Relaxed structures: Rh3Cu

In Rh3Cu, one Cu atom in 8 was replaced by Li, Ni or Ag. All runs used one cell of 32 atoms, in which the atoms and the lattice relaxed.

Rh3Cu (I4/mmm), relaxed in HSE06:
{"group": "I4/mmm", "cell": {"a": 3.738, "c": 7.524}, "sites": [["Cu", "2b", 0, 0, 0.5], ["Rh", "2a", 0, 0, 0], ["Rh", "4d", 0, 0.5, 0.25]]}

Li substituting for Cu in Rh3Cu (I4/mmm), 1 in 8, relaxed in r2SCAN:
{"group": "P4/mmm", "cell": {"a": 7.481, "c": 7.558}, "sites": [["Cu", "1d", 0.5, 0.5, 0.5], ["Cu", "2e", 0, 0.5, 0.5], ["Cu", "4j", 0.2499, 0.2499, 0], ["Li", "1b", 0, 0, 0.5], ["Rh", "1a", 0, 0, 0], ["Rh", "1c", 0.5, 0.5, 0], ["Rh", "2f", 0, 0.5, 0], ["Rh", "4k", 0.2494, 0.2494, 0.5], ["Rh", "8s", 0, 0.2495, 0.25], ["Rh", "8t", 0.2498, 0.5, 0.2503]]}

Li substituting for Cu in Rh3Cu (I4/mmm), 1 in 8, relaxed in PBEsol:
{"group": "P4/mmm", "cell": {"a": 7.443, "c": 7.522}, "sites": [["Cu", "1d", 0.5, 0.5, 0.5], ["Cu", "2e", 0, 0.5, 0.5], ["Cu", "4j", 0.2499, 0.2499, 0], ["Li", "1b", 0, 0, 0.5], ["Rh", "1a", 0, 0, 0], ["Rh", "1c", 0.5, 0.5, 0], ["Rh", "2f", 0, 0.5, 0], ["Rh", "4k", 0.2495, 0.2495, 0.5], ["Rh", "8s", 0, 0.2495, 0.2502], ["Rh", "8t", 0.2498, 0.5, 0.2502]]}

Li substituting for Cu in Rh3Cu (I4/mmm), 1 in 8, relaxed in HSE06:
{"group": "P4/mmm", "cell": {"a": 7.466, "c": 7.524}, "sites": [["Cu", "1d", 0.5, 0.5, 0.5], ["Cu", "2e", 0, 0.5, 0.5], ["Cu", "4j", 0.2501, 0.2501, 0], ["Li", "1b", 0, 0, 0.5], ["Rh", "1a", 0, 0, 0], ["Rh", "1c", 0.5, 0.5, 0], ["Rh", "2f", 0, 0.5, 0], ["Rh", "4k", 0.2485, 0.2485, 0.5], ["Rh", "8s", 0, 0.2493, 0.2501], ["Rh", "8t", 0.2496, 0.5, 0.2506]]}

Ni substituting for Cu in Rh3Cu (I4/mmm), 1 in 8, relaxed in r2SCAN:
{"group": "P4/mmm", "cell": {"a": 7.488, "c": 7.539}, "sites": [["Cu", "1d", 0.5, 0.5, 0.5], ["Cu", "2e", 0, 0.5, 0.5], ["Cu", "4j", 0.2499, 0.2499, 0], ["Ni", "1b", 0, 0, 0.5], ["Rh", "1a", 0, 0, 0], ["Rh", "1c", 0.5, 0.5, 0], ["Rh", "2f", 0, 0.5, 0], ["Rh", "4k", 0.2487, 0.2487, 0.5], ["Rh", "8s", 0, 0.2493, 0.2512], ["Rh", "8t", 0.2496, 0.5, 0.2503]]}

Ni substituting for Cu in Rh3Cu (I4/mmm), 1 in 8, relaxed in PBEsol:
{"group": "P4/mmm", "cell": {"a": 7.449, "c": 7.503}, "sites": [["Cu", "1d", 0.5, 0.5, 0.5], ["Cu", "2e", 0, 0.5, 0.5], ["Cu", "4j", 0.25, 0.25, 0], ["Ni", "1b", 0, 0, 0.5], ["Rh", "1a", 0, 0, 0], ["Rh", "1c", 0.5, 0.5, 0], ["Rh", "2f", 0, 0.5, 0], ["Rh", "4k", 0.2486, 0.2486, 0.5], ["Rh", "8s", 0, 0.2494, 0.2511], ["Rh", "8t", 0.2497, 0.5, 0.2504]]}

Ni substituting for Cu in Rh3Cu (I4/mmm), 1 in 8, relaxed in HSE06:
{"group": "P4/mmm", "cell": {"a": 7.473, "c": 7.506}, "sites": [["Cu", "1d", 0.5, 0.5, 0.5], ["Cu", "2e", 0, 0.5, 0.5], ["Cu", "4j", 0.2497, 0.2497, 0], ["Ni", "1b", 0, 0, 0.5], ["Rh", "1a", 0, 0, 0], ["Rh", "1c", 0.5, 0.5, 0], ["Rh", "2f", 0, 0.5, 0], ["Rh", "4k", 0.2488, 0.2488, 0.5], ["Rh", "8s", 0, 0.249, 0.2516], ["Rh", "8t", 0.2495, 0.5, 0.2501]]}

Ag substituting for Cu in Rh3Cu (I4/mmm), 1 in 8, relaxed in r2SCAN:
{"group": "P4/mmm", "cell": {"a": 7.52, "c": 7.581}, "sites": [["Ag", "1b", 0, 0, 0.5], ["Cu", "1d", 0.5, 0.5, 0.5], ["Cu", "2e", 0, 0.5, 0.5], ["Cu", "4j", 0.2503, 0.2503, 0], ["Rh", "1a", 0, 0, 0], ["Rh", "1c", 0.5, 0.5, 0], ["Rh", "2f", 0, 0.5, 0], ["Rh", "4k", 0.2548, 0.2548, 0.5], ["Rh", "8s", 0, 0.2536, 0.2463], ["Rh", "8t", 0.2505, 0.5, 0.2489]]}

Ag substituting for Cu in Rh3Cu (I4/mmm), 1 in 8, relaxed in PBEsol:
{"group": "P4/mmm", "cell": {"a": 7.48, "c": 7.542}, "sites": [["Ag", "1b", 0, 0, 0.5], ["Cu", "1d", 0.5, 0.5, 0.5], ["Cu", "2e", 0, 0.5, 0.5], ["Cu", "4j", 0.2503, 0.2503, 0], ["Rh", "1a", 0, 0, 0], ["Rh", "1c", 0.5, 0.5, 0], ["Rh", "2f", 0, 0.5, 0], ["Rh", "4k", 0.2544, 0.2544, 0.5], ["Rh", "8s", 0, 0.2533, 0.2465], ["Rh", "8t", 0.2505, 0.5, 0.249]]}

Ag substituting for Cu in Rh3Cu (I4/mmm), 1 in 8, relaxed in HSE06:
{"group": "P4/mmm", "cell": {"a": 7.505, "c": 7.551}, "sites": [["Ag", "1b", 0, 0, 0.5], ["Cu", "1d", 0.5, 0.5, 0.5], ["Cu", "2e", 0, 0.5, 0.5], ["Cu", "4j", 0.2503, 0.2503, 0], ["Rh", "1a", 0, 0, 0], ["Rh", "1c", 0.5, 0.5, 0], ["Rh", "2f", 0, 0.5, 0], ["Rh", "4k", 0.2546, 0.2546, 0.5], ["Rh", "8s", 0, 0.2535, 0.2467], ["Rh", "8t", 0.2505, 0.5, 0.249]]}
